Relaxed structures: In3Te

Films of In3Te with (110) faces were cut to different thicknesses. Each has the bulk's composition, and bare surfaces. The in-plane lattice was held at the bulk's, and all atoms relaxed.

In3Te (P4/mmm), relaxed in r2SCAN:
{"group": "P4/mmm", "cell": {"a": 4.013, "c": 7.146}, "sites": [["In", "1a", 0, 0, 0], ["In", "2h", 0.5, 0.5, 0.2566], ["Te", "1b", 0, 0, 0.5]]}

In3Te (P4/mmm), relaxed in PBEsol:
{"group": "P4/mmm", "cell": {"a": 3.943, "c": 7.021}, "sites": [["In", "1a", 0, 0, 0], ["In", "2h", 0.5, 0.5, 0.255], ["Te", "1b", 0, 0, 0.5]]}

In3Te (P4/mmm), relaxed in r2SCAN+SOC:
{"group": "P4/mmm", "cell": {"a": 4.012, "c": 7.135}, "sites": [["In", "1a", 0, 0, 0], ["In", "2h", 0.5, 0.5, 0.2558], ["Te", "1b", 0, 0, 0.5]]}

The (110) surface of In3Te (P4/mmm), 5.6 Å film, relaxed in r2SCAN:
8
Lattice="7.1451 0 0 0 5.6761 0 0 0 15.7824" pbc="T T F"
Te 3.573 2.838 6.198
In 0 2.838 6.442
In 1.95 0 6.744
In 5.195 0 6.744
In 1.95 2.838 9.038
In 5.195 2.838 9.038
In 0 0 9.341
Te 3.573 0 9.584

The (110) surface of In3Te (P4/mmm), 5.6 Å film, relaxed in PBEsol:
8
Lattice="7.0216 0 0 0 5.5755 0 0 0 15.7824" pbc="T T F"
Te 3.511 2.788 6.206
In 0 2.788 6.408
In 1.897 0 6.757
In 5.124 0 6.757
In 1.897 2.788 9.025
In 5.124 2.788 9.025
In 0 0 9.374
Te 3.511 0 9.576

The (110) surface of In3Te (P4/mmm), 5.6 Å film, relaxed in r2SCAN+SOC:
8
Lattice="7.1361 0 0 0 5.6741 0 0 0 15.7824" pbc="T T F"
Te 3.568 2.837 6.201
In 0 2.837 6.448
In 1.947 0 6.741
In 5.189 0 6.741
In 1.947 2.837 9.041
In 5.189 2.837 9.041
In 0 0 9.335
Te 3.568 0 9.581

The (110) surface of In3Te (P4/mmm), 8.3 Å film, relaxed in r2SCAN:
12
Lattice="7.1451 0 0 0 5.6761 0 0 0 18.5648" pbc="T T F"
Te 3.573 2.838 6.303
In 1.799 0 6.522
In 5.346 0 6.522
In 0 2.838 6.541
In 0 0 9.282
Te 3.573 0 9.282
In 1.889 2.838 9.282
In 5.256 2.838 9.282
In 1.799 0 12.042
In 5.346 0 12.042
In 0 2.838 12.024
Te 3.573 2.838 12.261

The (110) surface of In3Te (P4/mmm), 8.3 Å film, relaxed in PBEsol:
12
Lattice="7.0216 0 0 0 5.5755 0 0 0 18.5648" pbc="T T F"
Te 3.511 2.788 6.333
In 1.77 0 6.549
In 5.252 0 6.549
In 0 2.788 6.561
In 0 0 9.282
Te 3.511 0 9.282
In 1.845 2.788 9.282
In 5.176 2.788 9.282
In 1.77 0 12.016
In 5.252 0 12.016
In 0 2.788 12.004
Te 3.511 2.788 12.232

The (110) surface of In3Te (P4/mmm), 8.3 Å film, relaxed in r2SCAN+SOC:
12
Lattice="7.1361 0 0 0 5.6741 0 0 0 18.5648" pbc="T T F"
Te 3.568 2.837 6.3
In 1.793 0 6.521
In 5.343 0 6.521
In 0 2.837 6.549
In 0 0 9.282
Te 3.568 0 9.282
In 1.886 2.837 9.282
In 5.25 2.837 9.282
In 1.793 0 12.044
In 5.343 0 12.044
In 0 2.837 12.016
Te 3.568 2.837 12.265

The (110) surface of In3Te (P4/mmm), 11.1 Å film, relaxed in r2SCAN:
16
Lattice="7.1451 0 0 0 5.6761 0 0 0 21.3472" pbc="T T F"
Te 3.573 2.838 6.259
In 1.825 0 6.516
In 5.32 0 6.516
In 0 2.838 6.452
In 1.847 2.838 9.144
In 5.299 2.838 9.144
Te 3.573 0 9.221
In 0 0 9.438
In 0 2.838 11.909
Te 3.573 2.838 12.126
In 1.847 0 12.203
In 5.299 0 12.203
In 1.825 2.838 14.831
In 5.32 2.838 14.831
In 0 0 14.895
Te 3.573 0 15.088

The (110) surface of In3Te (P4/mmm), 11.1 Å film, relaxed in PBEsol:
16
Lattice="7.0216 0 0 0 5.5755 0 0 0 21.3472" pbc="T T F"
Te 3.511 2.788 6.319
In 0 2.788 6.508
In 1.791 0 6.563
In 5.231 0 6.563
Te 3.511 0 9.248
In 1.809 2.788 9.185
In 5.212 2.788 9.185
In 0 0 9.418
In 0 2.788 11.929
Te 3.511 2.788 12.099
In 1.809 0 12.162
In 5.212 0 12.162
In 0 0 14.839
In 1.791 2.788 14.784
In 5.231 2.788 14.784
Te 3.511 0 15.029

The (110) surface of In3Te (P4/mmm), 11.1 Å film, relaxed in r2SCAN+SOC:
16
Lattice="7.1361 0 0 0 5.6741 0 0 0 21.3472" pbc="T T F"
Te 3.568 2.837 6.258
In 1.817 0 6.517
In 5.319 0 6.517
In 0 2.837 6.46
In 1.843 2.837 9.146
In 5.293 2.837 9.146
Te 3.568 0 9.219
In 0 0 9.44
In 0 2.837 11.907
Te 3.568 2.837 12.128
In 1.843 0 12.202
In 5.293 0 12.202
In 1.817 2.837 14.83
In 5.319 2.837 14.83
In 0 0 14.888
Te 3.568 0 15.089

The (110) surface of In3Te (P4/mmm), 13.9 Å film, relaxed in r2SCAN:
20
Lattice="7.1451 0 0 0 5.6761 0 0 0 24.1296" pbc="T T F"
Te 3.573 2.838 6.299
In 1.836 0 6.565
In 5.309 0 6.565
In 0 2.838 6.568
In 1.868 2.838 9.204
In 5.277 2.838 9.204
In 0 0 9.339
Te 3.573 0 9.25
In 1.811 0 12.065
In 5.334 0 12.065
In 0 2.838 12.065
Te 3.573 2.838 12.065
In 0 0 14.791
Te 3.573 0 14.879
In 1.868 2.838 14.926
In 5.277 2.838 14.926
In 1.836 0 17.564
In 5.309 0 17.564
In 0 2.838 17.562
Te 3.573 2.838 17.831

The (110) surface of In3Te (P4/mmm), 13.9 Å film, relaxed in PBEsol:
20
Lattice="7.0216 0 0 0 5.5755 0 0 0 24.1296" pbc="T T F"
Te 3.511 2.788 6.377
In 1.801 0 6.643
In 5.22 0 6.643
In 0 2.788 6.626
Te 3.511 0 9.301
In 1.824 2.788 9.253
In 5.198 2.788 9.253
In 0 0 9.377
In 1.787 0 12.065
In 5.235 0 12.065
In 0 2.788 12.065
Te 3.511 2.788 12.065
In 0 0 14.752
Te 3.511 0 14.828
In 1.824 2.788 14.877
In 5.198 2.788 14.877
In 1.801 0 17.487
In 5.22 0 17.487
In 0 2.788 17.504
Te 3.511 2.788 17.753

The (110) surface of In3Te (P4/mmm), 13.9 Å film, relaxed in r2SCAN+SOC:
20
Lattice="7.1361 0 0 0 5.6741 0 0 0 24.1296" pbc="T T F"
Te 3.568 2.837 6.294
In 1.831 0 6.562
In 5.305 0 6.562
In 0 2.837 6.572
Te 3.568 0 9.246
In 1.864 2.837 9.206
In 5.272 2.837 9.206
In 0 0 9.337
In 1.805 0 12.065
In 5.331 0 12.065
In 0 2.837 12.065
Te 3.568 2.837 12.065
In 0 0 14.793
Te 3.568 0 14.884
In 1.864 2.837 14.923
In 5.272 2.837 14.923
In 1.831 0 17.568
In 5.305 0 17.568
In 0 2.837 17.557
Te 3.568 2.837 17.835
